Relaxed structures: LiCaGaF6

In LiCaGaF6, every Ga atom was replaced by Al or In. Each began in the structure of LiCaGaF6, and the atoms and the lattice relaxed within its symmetry.

LiCaGaF6 (P-31c), relaxed in PBE (Quantum ESPRESSO):
{"group": "P-31c", "cell": {"a": 5.162, "c": 9.88}, "sites": [["Ca", "2b", 0, 0, 0], ["F", "12i", 0.0182, 0.3654, 0.6404], ["Ga", "2d", "1/3", "2/3", 0.75], ["Li", "2c", "1/3", "2/3", 0.25]]}

LiCaAlF6 (P-31c), relaxed in PBE (Quantum ESPRESSO):
{"group": "P-31c", "cell": {"a": 5.08, "c": 9.761}, "sites": [["Al", "2d", "1/3", "2/3", 0.75], ["Ca", "2b", 0, 0, 0], ["F", "12i", 0.0304, 0.375, 0.6432], ["Li", "2c", "1/3", "2/3", 0.25]]}

LiCaInF6 (P-31c), held on the lattice of LiCaGaF6, relaxed in PBE (Quantum ESPRESSO):
{"group": "P-31c", "cell": {"a": 5.162, "c": 9.88}, "sites": [["Ca", "2b", 0, 0, 0], ["F", "12i", 0.0136, 0.3566, 0.1345], ["In", "2d", "1/3", "2/3", 0.75], ["Li", "2c", "1/3", "2/3", 0.25]]}
